Relaxed structures: InGa3Al2N6

Biaxial strain was applied to InGa3Al2N6 in the (001) plane. Positive strain is tensile. Indices refer to the conventional cell of the ordered crystal (Cm). The atoms and the rest of the lattice relaxed, so that the only stress is the imposed one.

InGa3Al2N6 (Cm), -2% biaxial strain in the (001) plane, relaxed in PBE:
{"group": "Cm", "cell": {"a": 11.731, "b": 3.174, "c": 7.817, "beta": 104.76}, "sites": [["Al", "2a", 0.3917, 0, 0.2707], ["Al", "2a", 0.4468, 0, 0.8978], ["Ga", "2a", 0.0516, 0, 0.6114], ["Ga", "2a", 0.1074, 0, 0.219], ["Ga", "2a", 0.2221, 0.5, 0.9509], ["In", "2a", 0.2816, 0.5, 0.5596], ["N", "2a", 0.0105, 0.5, 0.144], ["N", "2a", 0.0666, 0.5, 0.7687], ["N", "2a", 0.1656, 0, 0.4737], ["N", "2a", 0.2398, 0, 0.1042], ["N", "2a", 0.3562, 0.5, 0.84], ["N", "2a", 0.4102, 0.5, 0.4101]]}

InGa3Al2N6 (Cm), -1% biaxial strain in the (001) plane, relaxed in PBE:
{"group": "Cm", "cell": {"a": 11.85, "b": 3.207, "c": 7.766, "beta": 104.92}, "sites": [["Al", "2a", 0.3919, 0, 0.2707], ["Al", "2a", 0.4465, 0, 0.8972], ["Ga", "2a", 0.0516, 0, 0.6117], ["Ga", "2a", 0.107, 0, 0.2181], ["Ga", "2a", 0.2223, 0.5, 0.9508], ["In", "2a", 0.2807, 0.5, 0.5578], ["N", "2a", 0.011, 0.5, 0.1451], ["N", "2a", 0.0665, 0.5, 0.7689], ["N", "2a", 0.1659, 0, 0.4749], ["N", "2a", 0.2398, 0, 0.1042], ["N", "2a", 0.3568, 0.5, 0.8407], ["N", "2a", 0.4101, 0.5, 0.4099]]}

InGa3Al2N6 (Cm), +1% biaxial strain in the (001) plane, relaxed in PBE:
{"group": "Cm", "cell": {"a": 12.09, "b": 3.272, "c": 7.663, "beta": 105.25}, "sites": [["Al", "2a", 0.3921, 0, 0.2707], ["Al", "2a", 0.4461, 0, 0.896], ["Ga", "2a", 0.0516, 0, 0.6121], ["Ga", "2a", 0.1063, 0, 0.2166], ["Ga", "2a", 0.2227, 0.5, 0.9507], ["In", "2a", 0.2791, 0.5, 0.5544], ["N", "2a", 0.0119, 0.5, 0.1475], ["N", "2a", 0.0661, 0.5, 0.7689], ["N", "2a", 0.1668, 0, 0.4776], ["N", "2a", 0.2396, 0, 0.104], ["N", "2a", 0.3579, 0.5, 0.8422], ["N", "2a", 0.4097, 0.5, 0.4093]]}

InGa3Al2N6 (Cm), +2% biaxial strain in the (001) plane, relaxed in PBE:
{"group": "Cm", "cell": {"a": 12.209, "b": 3.304, "c": 7.612, "beta": 105.43}, "sites": [["Al", "2a", 0.3922, 0, 0.2706], ["Al", "2a", 0.4459, 0, 0.8954], ["Ga", "2a", 0.0516, 0, 0.6122], ["Ga", "2a", 0.1059, 0, 0.216], ["Ga", "2a", 0.2229, 0.5, 0.9507], ["In", "2a", 0.2784, 0.5, 0.5528], ["N", "2a", 0.0124, 0.5, 0.1488], ["N", "2a", 0.066, 0.5, 0.7688], ["N", "2a", 0.1673, 0, 0.4791], ["N", "2a", 0.2394, 0, 0.1038], ["N", "2a", 0.3584, 0.5, 0.843], ["N", "2a", 0.4095, 0.5, 0.4088]]}

InGa3Al2N6 (Cm), +2% biaxial strain in the (001) plane, other dimensions held, relaxed in PBE:
{"group": "Cm", "cell": {"a": 12.209, "b": 3.304, "c": 7.725, "beta": 105.37}, "sites": [["Al", "2a", 0.3922, 0, 0.2708], ["Al", "2a", 0.4462, 0, 0.8961], ["Ga", "2a", 0.0517, 0, 0.6118], ["Ga", "2a", 0.1062, 0, 0.2169], ["Ga", "2a", 0.2229, 0.5, 0.9509], ["In", "2a", 0.2789, 0.5, 0.5541], ["N", "2a", 0.0118, 0.5, 0.1477], ["N", "2a", 0.066, 0.5, 0.7687], ["N", "2a", 0.167, 0, 0.4778], ["N", "2a", 0.2395, 0, 0.1039], ["N", "2a", 0.358, 0.5, 0.8421], ["N", "2a", 0.4095, 0.5, 0.4093]]}
